Crystal record: BiIn2GaO6 (R3)

This crystal was derived from ScIn2GaO6 (R3; itself made from In2O3 by substitution) by replacing Sc by Bi.

We optimised the atoms and lattice with plane-wave PBEsol in Quantum ESPRESSO, keeping the symmetry. We then ran the hybrid PBEsol0 (VASP) on the result. For comparison we relaxed it with the machine-learned potential MACE-MPA-0.

Computing times, on virtual CPUs of a shared server
Method | k-points | One run
PBEsol (Quantum ESPRESSO) | 6×6×6 | 2.1 min on 8 CPUs
rSCAN (GPAW) | 6×6×6 | not given
PBEsol0 (VASP) | 4×4×4 | not given
MACE-MPA-0 | n/a | under 1 s on 1 CPU
One run is the wall time to compute the 10-atom cell from scratch, at fixed geometry with those k-points, plus any analysis of its bands, orbitals and charges, which differs between methods.

Spin-orbit coupling is left out of the properties listed below, though the crystal holds Bi. In PBEsol, the valence edge lies off the points of symmetry and was only roughly located, which at times puts the hole mass 10% or more off.

Band gap (eV): PBEsol gives 1.66, PBEsol0 gives 3.52
Formation energy (eV/atom): PBEsol gives −1.551, MACE-MPA-0 gives −1.661
Volume per atom (Å³): PBEsol gives 12.58, MACE-MPA-0 gives 13.05
Bulk modulus (GPa): MACE-MPA-0 gives 131
Harmonic-mean electron mass (m_e): PBEsol gives 0.530
Harmonic-mean hole mass (m_e): PBEsol gives 1.95

In PBEsol the gap is indirect; the valence edge is mainly O p; the conduction edge is mainly In s and O p.

At 0 K, local-orbital PBE in the program CP2K finds no imaginary vibration at the zone centre.

The crystal is trigonal (R3). Its primitive cell in extended XYZ format, in Å:
10
Lattice="-2.756 -4.7802 1.5912 0 -4.7802 -3.1824 2.756 -4.7802 1.5912" pbc="T T T"
O 0.514 -8.371 -1.639
O 1.163 -8.371 1.264
O -1.676 -8.371 0.375
O -0.846 -5.892 1.843
O 2.019 -5.892 -0.188
O -1.173 -5.892 -1.654
Bi 0 -12.472 0
Ga 0 -9.282 0
In 0 -5.13 0
In 0 -2.031 0

In has 6 O at 2.13 to 2.25 Å; Ga has 6 O at 1.94 to 2.11 Å; Bi has 6 O at 2.34 to 2.40 Å.